Relaxed structures: TiSiTe2

Hydrostatic pressure was applied to TiSiTe2. The atoms and the lattice relaxed at each pressure.

TiSiTe2 (Pmm2), at 1.5 GPa, relaxed in rev-vdW-DF2 (VASP):
{"group": "Pmm2", "cell": {"a": 3.705, "b": 3.74, "c": 6.927}, "sites": [["Si", "1c", 0.5, 0, 0.5112], ["Te", "1b", 0, 0.5, 0.4295], ["Te", "1d", 0.5, 0.5, 0.9505], ["Ti", "1a", 0, 0, 0.7754]]}

TiSiTe2 (Pmm2), at 3 GPa, relaxed in rev-vdW-DF2 (VASP):
{"group": "Pmm2", "cell": {"a": 3.691, "b": 3.712, "c": 6.798}, "sites": [["Si", "1c", 0.5, 0, 0.5089], ["Te", "1b", 0, 0.5, 0.4259], ["Te", "1d", 0.5, 0.5, 0.9544], ["Ti", "1a", 0, 0, 0.7774]]}

TiSiTe2 (Pmm2), at 4.5 GPa, relaxed in rev-vdW-DF2 (VASP):
{"group": "Pmm2", "cell": {"a": 3.68, "b": 3.685, "c": 6.698}, "sites": [["Si", "1c", 0.5, 0, 0.5073], ["Te", "1b", 0, 0.5, 0.4232], ["Te", "1d", 0.5, 0.5, 0.9572], ["Ti", "1a", 0, 0, 0.7789]]}
